Relaxed structures: CaMgAu4In2

Films of CaMgAu4In2 with (11-20) faces were cut to different thicknesses. Each has the bulk's composition, and bare surfaces. Indices refer to the conventional cell of the ordered crystal (R-3m). On the cubic axes of the simpler crystal in which Mg and Ca aren't told apart, (11-20) is of the type {110}. The in-plane lattice was held at the bulk's, and all atoms relaxed.

CaMgAu4In2 (R-3m), relaxed in PBEsol:
{"group": "R-3m", "cell": {"a": 4.752, "c": 24.039}, "sites": [["Au", "6c", 0, 0, 0.1316], ["Au", "6c", 0, 0, 0.386], ["Ca", "3a", 0, 0, 0], ["In", "6c", 0, 0, 0.2515], ["Mg", "3b", 0, 0, 0.5]]}

The (11-20) surface of CaMgAu4In2 (R-3m), 4.8 Å film, relaxed in r2SCAN:
16
Lattice="8.7679 0.1159 0 -2.6701 7.7719 0 0 0 15.3784" pbc="T T F"
Ca -1.335 3.886 6.223
In 1.53 2.099 6.504
In 4.568 5.789 6.504
Mg 4.384 0.058 6.614
Au 7.473 0.887 6.616
Au 4.459 2.871 6.62
Au 1.639 5.017 6.62
Au -1.375 7.001 6.616
Au 2.974 1.131 8.758
Au -0.04 3.115 8.762
Mg 3.049 3.944 8.764
Au 6.138 4.773 8.762
Au 3.124 6.757 8.758
In 5.903 1.903 8.875
In 0.195 5.985 8.875
Ca 0 0 9.155

The (11-20) surface of CaMgAu4In2 (R-3m), 4.8 Å film, relaxed in PBEsol:
16
Lattice="8.4698 0.0088 0 -2.6745 7.7846 0 0 0 15.3784" pbc="T T F"
Ca -1.337 3.892 6.185
Mg 4.235 0.004 6.536
In 1.44 2.036 6.502
In 4.355 5.758 6.502
Au 7.196 0.816 6.645
Au 4.225 2.86 6.634
Au 1.571 4.933 6.634
Au -1.4 6.977 6.645
Au 2.908 1.041 8.745
Au -0.063 3.085 8.734
Au 5.858 4.709 8.734
Au 2.887 6.752 8.745
Mg 2.898 3.897 8.842
In 5.692 1.865 8.877
In 0.103 5.928 8.877
Ca 0 0 9.194

The (11-20) surface of CaMgAu4In2 (R-3m), 7.1 Å film, relaxed in r2SCAN:
24
Lattice="8.7679 0.1159 0 -2.6701 7.7719 0 0 0 17.7567" pbc="T T F"
In 1.702 2.096 6.436
Ca -1.335 3.886 6.383
In 4.396 5.791 6.436
Au 6.96 0.903 6.452
Au -0.862 6.985 6.452
Mg 4.384 0.058 6.58
Au 4.51 2.887 6.641
Au 1.588 5.001 6.641
Ca 0 0 8.878
Au 3.112 1.126 8.878
In 6.06 2.01 8.878
Au 0.395 3.007 8.878
Mg 3.049 3.944 8.878
Au 5.702 4.881 8.878
In 0.038 5.878 8.878
Au 2.986 6.762 8.878
Au 4.51 2.887 11.116
Au 1.588 5.001 11.116
Mg 4.384 0.058 11.176
Au 6.96 0.903 11.305
In 1.702 2.096 11.321
In 4.396 5.791 11.321
Au -0.862 6.985 11.305
Ca -1.335 3.886 11.374

The (11-20) surface of CaMgAu4In2 (R-3m), 7.1 Å film, relaxed in PBEsol:
24
Lattice="8.4698 0.0088 0 -2.6745 7.7846 0 0 0 17.7567" pbc="T T F"
Ca -1.337 3.892 6.328
In 1.478 2.02 6.408
In 4.318 5.773 6.408
Au 6.936 0.852 6.471
Au -1.141 6.941 6.471
Mg 4.235 0.004 6.613
Au 4.254 2.841 6.67
Au 1.541 4.952 6.67
Ca 0 0 8.878
Au 2.884 1.087 8.878
In 5.823 1.916 8.878
Au 0.235 3.015 8.878
Mg 2.898 3.897 8.878
Au 5.56 4.778 8.878
In -0.028 5.877 8.878
Au 2.912 6.706 8.878
Mg 4.235 0.004 11.144
Au 4.254 2.841 11.087
Au 1.541 4.952 11.087
Au 6.936 0.852 11.285
In 1.478 2.02 11.349
In 4.318 5.773 11.349
Au -1.141 6.941 11.285
Ca -1.337 3.892 11.429

The (11-20) surface of CaMgAu4In2 (R-3m), 9.5 Å film, relaxed in r2SCAN:
32
Lattice="8.7679 0.1159 0 -2.6701 7.7719 0 0 0 20.1351" pbc="T T F"
Ca -1.335 3.886 6.311
In 1.748 2.039 6.384
In 4.35 5.849 6.384
Au 6.943 0.925 6.481
Au -0.845 6.963 6.481
Mg 4.384 0.058 6.65
Au 4.495 2.885 6.67
Au 1.603 5.002 6.67
Au 0.344 3.033 8.727
Au 5.754 4.855 8.727
Ca 0 0 8.773
Mg 3.049 3.944 8.857
Au 3.114 1.105 8.983
In 6.041 2.004 8.96
In 0.057 5.884 8.96
Au 2.984 6.783 8.983
In 1.392 1.998 11.175
Au 4.319 2.897 11.152
Au 1.779 4.991 11.152
In 4.706 5.89 11.175
Mg 4.384 0.058 11.278
Au 7.089 0.969 11.408
Ca -1.335 3.886 11.362
Au -0.991 6.919 11.408
Au 2.938 1.116 13.466
Mg 3.049 3.944 13.485
Au 3.16 6.771 13.466
Au 0.49 3.077 13.654
Au 5.608 4.81 13.654
Ca 0 0 13.824
In 5.685 1.963 13.751
In 0.413 5.925 13.751

The (11-20) surface of CaMgAu4In2 (R-3m), 9.5 Å film, relaxed in PBEsol:
32
Lattice="8.4698 0.0088 0 -2.6745 7.7846 0 0 0 20.1351" pbc="T T F"
In 1.479 1.965 6.345
Ca -1.337 3.892 6.295
In 4.316 5.829 6.345
Au 6.972 0.86 6.484
Au -1.177 6.933 6.484
Mg 4.235 0.004 6.646
Au 4.154 2.911 6.735
Au 1.641 4.883 6.735
Au 0.25 3.006 8.754
Au 5.545 4.787 8.754
Ca 0 0 8.899
Au 2.884 1.104 8.897
In 5.795 1.918 8.87
In 0 5.875 8.87
Au 2.911 6.689 8.897
Mg 2.898 3.897 9.038
Mg 4.235 0.004 11.098
Au 4.248 2.797 11.239
Ca -1.337 3.892 11.237
Au 1.547 4.997 11.239
In 1.337 1.983 11.265
In 4.458 5.81 11.265
Au 6.883 0.895 11.381
Au -1.087 6.898 11.381
Au 2.978 0.99 13.4
Au 2.817 6.803 13.4
Mg 2.898 3.897 13.489
Au 0.16 3.041 13.651
Au 5.635 4.752 13.651
Ca 0 0 13.84
In 5.654 1.936 13.79
In 0.142 5.857 13.79

The (11-20) surface of CaMgAu4In2 (R-3m), 11.9 Å film, relaxed in r2SCAN:
40
Lattice="8.7679 0.1159 0 -2.6701 7.7719 0 0 0 22.5135" pbc="T T F"
In 1.741 2.054 6.351
Ca -1.335 3.886 6.384
In 4.356 5.834 6.351
Au 6.928 0.895 6.472
Au -0.83 6.992 6.472
Mg 4.384 0.058 6.709
Au 4.434 2.922 6.707
Au 1.663 4.965 6.707
Ca 0 0 8.741
Au 0.413 3.033 8.754
Au 5.685 4.854 8.754
In 5.993 2.018 8.915
In 0.105 5.87 8.915
Au 3.091 1.137 9.025
Mg 3.049 3.944 8.967
Au 3.006 6.751 9.025
Mg 4.384 0.058 11.257
Au 7.081 0.885 11.257
In 1.405 2.059 11.257
Au 4.332 2.886 11.257
Ca -1.335 3.886 11.257
Au 1.766 5.002 11.257
In 4.692 5.829 11.257
Au -0.984 7.002 11.257
Au 3.091 1.137 13.488
Mg 3.049 3.944 13.547
Au 3.006 6.751 13.488
In 5.993 2.018 13.599
In 0.105 5.87 13.599
Ca 0 0 13.773
Au 0.413 3.033 13.76
Au 5.685 4.854 13.76
Mg 4.384 0.058 15.805
Au 4.434 2.922 15.807
Au 1.663 4.965 15.807
Au 6.928 0.895 16.042
Au -0.83 6.992 16.042
Ca -1.335 3.886 16.13
In 1.741 2.054 16.162
In 4.356 5.834 16.162

The (11-20) surface of CaMgAu4In2 (R-3m), 11.9 Å film, relaxed in PBEsol:
40
Lattice="8.4698 0.0088 0 -2.6745 7.7846 0 0 0 22.5135" pbc="T T F"
Ca -1.337 3.892 6.276
In 1.519 1.967 6.38
In 4.277 5.826 6.38
Au 6.892 0.852 6.453
Au -1.097 6.941 6.453
Mg 4.235 0.004 6.668
Au 4.157 2.908 6.747
Au 1.639 4.885 6.747
Au 0.229 3.021 8.733
Au 5.567 4.772 8.733
Ca 0 0 8.816
In 5.797 1.932 8.85
In -0.001 5.862 8.85
Au 2.941 1.076 9.008
Mg 2.898 3.897 9.047
Au 2.855 6.718 9.008
Mg 4.235 0.004 11.257
Au 6.861 0.839 11.257
In 1.312 2.034 11.257
Au 4.237 2.791 11.257
Ca -1.337 3.892 11.257
Au 1.558 5.003 11.257
In 4.483 5.76 11.257
Au -1.066 6.954 11.257
Au 2.941 1.076 13.506
Mg 2.898 3.897 13.466
Au 2.855 6.718 13.506
Ca 0 0 13.698
In 5.797 1.932 13.664
In -0.001 5.862 13.664
Au 0.229 3.021 13.781
Au 5.567 4.772 13.781
Mg 4.235 0.004 15.845
Au 4.157 2.908 15.767
Au 1.639 4.885 15.767
Au 6.892 0.852 16.06
In 1.519 1.967 16.134
In 4.277 5.826 16.134
Au -1.097 6.941 16.06
Ca -1.337 3.892 16.237
